Relaxed structures: AgAu3Sn

Films of AgAu3Sn were cut with (001), (010) or (110) faces. Each has the bulk's composition, and bare surfaces. Indices refer to the conventional cell of the ordered crystal (C2/c). The in-plane lattice was held at the bulk's, and all atoms relaxed.

The (001) surface of AgAu3Sn (C2/c), 9.7 Å film, relaxed in PBEsol:
20
Lattice="5.0471 0 0 -2.5235 7.3858 0 0 0 20.2668" pbc="T T F"
Sn 1.825 5.246 6.429
Au 4.399 0.794 6.528
Ag 1.846 2.154 6.48
Au -0.701 3.683 6.507
Au -0.675 6.67 6.579
Sn 3.691 2.201 8.886
Au 1.173 3.726 8.911
Ag -1.361 5.208 8.947
Au 1.157 0.743 8.965
Au 1.166 6.584 8.95
Au 4.447 0.801 11.317
Ag 1.926 2.178 11.32
Au -0.592 6.643 11.302
Au -0.608 3.66 11.356
Sn 1.922 5.185 11.381
Au 1.24 0.716 13.688
Au 1.213 6.592 13.739
Sn 3.787 2.14 13.838
Au 1.266 3.703 13.76
Ag -1.281 5.231 13.787

The (010) surface of AgAu3Sn (C2/c), 14.8 Å film, relaxed in PBEsol:
20
Lattice="5.0846 0.0004 0 -1.5326 4.8088 0 0 0 26.3098" pbc="T T F"
Au 3.813 0 6.632
Au 0.505 2.404 6.64
Sn 3.047 2.405 7.747
Ag 1.271 0 7.873
Au 3.813 0 9.529
Au 0.505 2.404 9.549
Ag 3.047 2.405 10.927
Sn 1.271 0 10.96
Au 3.813 0 12.415
Au 0.505 2.404 12.467
Au 3.047 2.405 13.843
Au 1.271 0 13.894
Sn 3.813 0 15.35
Ag 0.505 2.404 15.383
Au 1.271 0 16.78
Au 3.047 2.405 16.761
Ag 3.813 0 18.437
Sn 0.505 2.404 18.563
Au 1.271 0 19.678
Au 3.047 2.405 19.67

The (110) surface of AgAu3Sn (C2/c), 9.1 Å film, relaxed in PBEsol:
20
Lattice="5.0846 0.0001 0 -0.7663 7.7673 0 0 0 21.6754" pbc="T T F"
Sn -0.057 1.348 6.799
Au 2.519 0.161 6.859
Au 2.356 2.859 7.542
Ag -0.244 4.188 7.73
Au 2.263 5.55 8.199
Au -0.365 6.911 8.465
Ag 2.992 0.455 9.515
Au 0.354 1.95 9.539
Sn 2.957 3.471 10.251
Au 0.289 4.938 10.434
Au 2.778 6.131 11.241
Sn 0.109 7.598 11.424
Au 3.478 1.352 12.137
Ag 0.841 2.847 12.161
Au 3.432 4.158 13.21
Au 0.803 5.519 13.477
Ag 3.31 6.881 13.945
Au 1.476 0.442 14.134
Au 1.314 3.141 14.817
Sn 3.89 1.953 14.876
